Relaxed structures from a DFT study of Al on Ti's site in PbTiO3 (P4mm)

They can include metastable forms and reference structures, such as a clean host or a free molecule. Learned potentials proposed many of the starting structures, and made any amorphous part.

A periodic cell (AlO36Pb12Ti11, net moment 1 μB), relaxed in DD-RSH-CAM:
60
Lattice="7.6846 -3.8423 4.4826 3.8423 7.6846 -4.4826 -3.8423 7.6846 4.4826" pbc="T T T"
Pb 3.854 7.69 -4.32
O 3.846 5.749 -2.806
Ti 5.757 5.8 -2.356
O 1.917 5.766 -0.651
O 5.783 5.775 -0.655
O 1.963 9.591 -0.657
O 1.926 1.923 -0.626
Pb 0.014 3.828 0.147
Pb 3.814 3.823 0.16
Pb 7.654 3.835 0.161
Pb 7.686 7.649 0.204
Pb -0.003 7.661 0.154
Pb 3.817 7.659 0.169
Pb 0.017 11.522 0.159
Pb 3.855 11.489 0.21
O 0.032 1.921 1.642
O 1.92 0.036 1.666
O 5.736 -0.006 1.689
O 3.787 1.917 1.671
O 7.663 1.909 1.683
O 1.906 3.795 1.658
O 5.753 3.837 1.69
O 9.605 3.839 1.672
O -0.011 5.747 1.677
O 3.833 5.745 1.69
O 7.68 5.769 1.667
O 1.914 7.664 1.688
O 5.746 7.675 1.721
O -0.002 9.597 1.688
O 3.84 9.585 1.717
O 1.941 11.515 1.653
Al 1.909 1.92 1.986
Ti 5.7 1.917 2.148
Ti 9.588 1.914 2.125
Ti 1.911 5.707 2.147
Ti 9.651 5.747 2.121
Ti 5.75 5.751 2.163
Ti 1.913 9.585 2.154
Ti 5.759 9.588 2.203
O 1.859 1.954 3.821
O -1.905 5.734 3.849
O 1.914 5.706 3.848
O 5.713 -1.888 3.864
O 5.727 1.923 3.852
O 5.752 5.733 3.868
O 1.913 9.601 3.859
O 5.747 9.573 3.909
Pb -0.023 7.687 4.645
Pb 3.825 7.693 4.648
Pb 3.837 3.844 4.651
O 5.733 -0.008 6.139
O -0.005 5.742 6.132
O 3.825 1.915 6.206
O 1.902 3.828 6.217
O 5.756 3.833 6.172
O 3.826 5.749 6.189
O 5.755 7.672 6.168
Ti 5.762 1.911 6.627
Ti 1.905 5.764 6.639
Ti 5.761 5.76 6.626
